Relaxed structures: Ca6Mg3Cu11AuGa9

A second Au atom was put on Cu sites at different distances from the first, in Au-doped Ca2MgCu4Ga3. All runs used one cell of 30 atoms, in which the atoms and the lattice relaxed.

Ca6Mg3Cu11AuGa9 (C222), relaxed in r2SCAN:
{"group": "C222", "cell": {"a": 5.919, "b": 17.761, "c": 10.44}, "sites": [["Au", "2d", 0, 0, 0.5], ["Ca", "4k", 0.25, 0.25, 0.7383], ["Ca", "8l", 0.247, 0.0833, 0.2625], ["Cu", "2c", 0, 0.5, 0.5], ["Cu", "4h", 0, 0.1675, 0.5], ["Cu", "4h", 0, 0.3302, 0.5], ["Cu", "4k", 0.25, 0.25, 0.1444], ["Cu", "8l", 0.2495, 0.4167, 0.8564], ["Ga", "2b", 0, 0.5, 0], ["Ga", "4g", 0, 0.1668, 0], ["Ga", "4k", 0.25, 0.25, 0.3758], ["Ga", "8l", 0.2371, 0.4126, 0.626], ["Mg", "2a", 0, 0, 0], ["Mg", "4g", 0, 0.3332, 0]]}

Ca6Mg3Cu11AuGa9 (C222), relaxed in PBEsol:
{"group": "C222", "cell": {"a": 5.868, "b": 17.598, "c": 10.433}, "sites": [["Au", "2d", 0, 0, 0.5], ["Ca", "4k", 0.25, 0.25, 0.7384], ["Ca", "8l", 0.2468, 0.0833, 0.2629], ["Cu", "2c", 0, 0.5, 0.5], ["Cu", "4h", 0, 0.1676, 0.5], ["Cu", "4h", 0, 0.3297, 0.5], ["Cu", "4k", 0.25, 0.25, 0.1444], ["Cu", "8l", 0.2495, 0.4168, 0.8556], ["Ga", "2b", 0, 0.5, 0], ["Ga", "4g", 0, 0.1667, 0], ["Ga", "4k", 0.25, 0.25, 0.3742], ["Ga", "8l", 0.2366, 0.4124, 0.6266], ["Mg", "2a", 0, 0, 0], ["Mg", "4g", 0, 0.3334, 0]]}

Ca6Mg3Cu11AuGa9 (C222), relaxed in r2SCAN+SOC:
{"group": "C222", "cell": {"a": 5.915, "b": 17.754, "c": 10.442}, "sites": [["Au", "2d", 0, 0, 0.5], ["Ca", "4k", 0.25, 0.25, 0.7376], ["Ca", "8l", 0.2471, 0.0833, 0.2625], ["Cu", "2c", 0, 0.5, 0.5], ["Cu", "4h", 0, 0.1668, 0.5], ["Cu", "4h", 0, 0.3311, 0.5], ["Cu", "4k", 0.25, 0.25, 0.1453], ["Cu", "8l", 0.2493, 0.4165, 0.8567], ["Ga", "2b", 0, 0.5, 0], ["Ga", "4g", 0, 0.1669, 0], ["Ga", "4k", 0.25, 0.25, 0.3769], ["Ga", "8l", 0.2378, 0.4131, 0.6265], ["Mg", "2a", 0, 0, 0], ["Mg", "4g", 0, 0.3328, 0]]}

Ca6Mg3Cu10Au2Ga9 (C222), close pair, relaxed in r2SCAN:
{"group": "C222", "cell": {"a": 5.959, "b": 17.858, "c": 10.44}, "sites": [["Au", "2c", 0, 0.5, 0.5], ["Au", "2d", 0, 0, 0.5], ["Ca", "4k", 0.25, 0.25, 0.742], ["Ca", "8l", 0.2499, 0.0833, 0.2613], ["Cu", "4h", 0, 0.1708, 0.5], ["Cu", "4h", 0, 0.3291, 0.5], ["Cu", "4k", 0.25, 0.25, 0.1415], ["Cu", "8l", 0.25, 0.4169, 0.8586], ["Ga", "2b", 0, 0.5, 0], ["Ga", "4g", 0, 0.1669, 0], ["Ga", "4k", 0.25, 0.25, 0.3724], ["Ga", "8l", 0.2496, 0.4082, 0.6295], ["Mg", "2a", 0, 0, 0], ["Mg", "4g", 0, 0.3336, 0]]}

Ca6Mg3Cu10Au2Ga9 (C222), close pair, relaxed in PBEsol:
{"group": "C222", "cell": {"a": 5.904, "b": 17.697, "c": 10.437}, "sites": [["Au", "2c", 0, 0.5, 0.5], ["Au", "2d", 0, 0, 0.5], ["Ca", "4k", 0.25, 0.25, 0.7419], ["Ca", "8l", 0.2498, 0.0833, 0.2615], ["Cu", "4h", 0, 0.1708, 0.5], ["Cu", "4h", 0, 0.3291, 0.5], ["Cu", "4k", 0.25, 0.25, 0.1422], ["Cu", "8l", 0.2499, 0.4169, 0.8579], ["Ga", "2b", 0, 0.5, 0], ["Ga", "4g", 0, 0.1669, 0], ["Ga", "4k", 0.25, 0.25, 0.3716], ["Ga", "8l", 0.2496, 0.408, 0.6301], ["Mg", "2a", 0, 0, 0], ["Mg", "4g", 0, 0.3336, 0]]}

Ca6Mg3Cu10Au2Ga9 (C2), middle pair, relaxed in r2SCAN:
{"group": "C2", "cell": {"a": 5.943, "b": 17.818, "c": 10.494, "beta": 90.02}, "sites": [["Au", "2b", 0, 0.6677, 0.5], ["Au", "2b", 0, 0.9989, 0.5], ["Ca", "4c", 0.2471, 0.9166, 0.7392], ["Ca", "4c", 0.2472, 0.7501, 0.2605], ["Ca", "4c", 0.2499, 0.5833, 0.7409], ["Cu", "2b", 0, 0.1662, 0.5], ["Cu", "2b", 0, 0.3329, 0.5], ["Cu", "2b", 0, 0.5009, 0.5], ["Cu", "2b", 0, 0.8332, 0.5], ["Cu", "4c", 0.249, 0.4163, 0.8567], ["Cu", "4c", 0.2492, 0.2504, 0.1428], ["Cu", "4c", 0.2498, 0.0833, 0.8616], ["Ga", "2a", 0, 0.1672, 0], ["Ga", "2a", 0, 0.4995, 0], ["Ga", "2a", 0, 0.8334, 0], ["Ga", "4c", 0.2371, 0.4134, 0.6272], ["Ga", "4c", 0.2377, 0.2532, 0.3721], ["Ga", "4c", 0.2497, 0.0834, 0.6345], ["Mg", "2a", 0, 0.3335, 0], ["Mg", "2a", 0, 0.6679, 0], ["Mg", "2a", 0, 0.9986, 0]]}

Ca6Mg3Cu10Au2Ga9 (P2), far pair, relaxed in r2SCAN:
{"group": "P2", "cell": {"a": 5.928, "b": 10.473, "c": 9.415, "beta": 108.29}, "sites": [["Au", "1a", 0, 0.5011, 0], ["Au", "1d", 0.5, 0.8367, 0.5], ["Ca", "1b", 0, 0.7285, 0.5], ["Ca", "1d", 0.5, 0.2695, 0.5], ["Ca", "2e", 0.1661, 0.2596, 0.8343], ["Ca", "2e", 0.3302, 0.7394, 0.1686], ["Cu", "1b", 0, 0.1525, 0.5], ["Cu", "1c", 0.5, 0.502, 0], ["Cu", "2e", 0.1451, 0.4976, 0.3165], ["Cu", "2e", 0.168, 0.8637, 0.8302], ["Cu", "2e", 0.3269, 0.4972, 0.6809], ["Cu", "2e", 0.336, 0.1416, 0.169], ["Ga", "1b", 0, 0.3852, 0.5], ["Ga", "1c", 0.5, 0.002, 0], ["Ga", "1d", 0.5, 0.5904, 0.5], ["Ga", "2e", 0.1565, 0.0078, 0.3302], ["Ga", "2e", 0.1803, 0.6359, 0.8351], ["Ga", "2e", 0.3462, 0.3708, 0.169], ["Mg", "1a", 0, 0.0009, 0], ["Mg", "2e", 0.332, 0.002, 0.658]]}

Ca6Mg3Cu10Au2Ga9 (P2), far pair, relaxed in PBEsol:
{"group": "P2", "cell": {"a": 5.876, "b": 10.459, "c": 9.34, "beta": 108.32}, "sites": [["Au", "1a", 0, 0.4988, 0], ["Au", "1b", 0, 0.1636, 0.5], ["Ca", "1b", 0, 0.73, 0.5], ["Ca", "1d", 0.5, 0.2724, 0.5], ["Ca", "2e", 0.1612, 0.2608, 0.8312], ["Ca", "2e", 0.3314, 0.7404, 0.166], ["Cu", "1c", 0.5, 0.4986, 0], ["Cu", "1d", 0.5, 0.8463, 0.5], ["Cu", "2e", 0.167, 0.8581, 0.831], ["Cu", "2e", 0.1708, 0.5023, 0.3155], ["Cu", "2e", 0.3378, 0.1366, 0.1698], ["Cu", "2e", 0.3543, 0.5025, 0.6817], ["Ga", "1b", 0, 0.4091, 0.5], ["Ga", "1c", 0.5, 0.9978, 0], ["Ga", "1d", 0.5, 0.6148, 0.5], ["Ga", "2e", 0.1731, 0.9927, 0.3309], ["Ga", "2e", 0.1774, 0.6305, 0.8312], ["Ga", "2e", 0.3453, 0.3631, 0.1643], ["Mg", "1a", 0, 0.9992, 0], ["Mg", "2e", 0.3268, 0.9977, 0.6583]]}

Ca6Mg3Cu10Au2Ga9 (P2), far pair, relaxed in r2SCAN+SOC:
{"group": "P2", "cell": {"a": 5.922, "b": 10.464, "c": 9.415, "beta": 108.31}, "sites": [["Au", "1a", 0, 0.5013, 0], ["Au", "1d", 0.5, 0.8374, 0.5], ["Ca", "1b", 0, 0.7288, 0.5], ["Ca", "1d", 0.5, 0.2699, 0.5], ["Ca", "2e", 0.1656, 0.2595, 0.8339], ["Ca", "2e", 0.3304, 0.7395, 0.1691], ["Cu", "1b", 0, 0.1529, 0.5], ["Cu", "1c", 0.5, 0.5018, 0], ["Cu", "2e", 0.1459, 0.4976, 0.3162], ["Cu", "2e", 0.1681, 0.8636, 0.8307], ["Cu", "2e", 0.3282, 0.4974, 0.6812], ["Cu", "2e", 0.3364, 0.1412, 0.1693], ["Ga", "1b", 0, 0.3859, 0.5], ["Ga", "1c", 0.5, 0.0022, 0], ["Ga", "1d", 0.5, 0.5918, 0.5], ["Ga", "2e", 0.1579, 0.0069, 0.3308], ["Ga", "2e", 0.1801, 0.6356, 0.8355], ["Ga", "2e", 0.3452, 0.3705, 0.1681], ["Mg", "1a", 0, 0.001, 0], ["Mg", "2e", 0.3312, 0.0016, 0.6578]]}
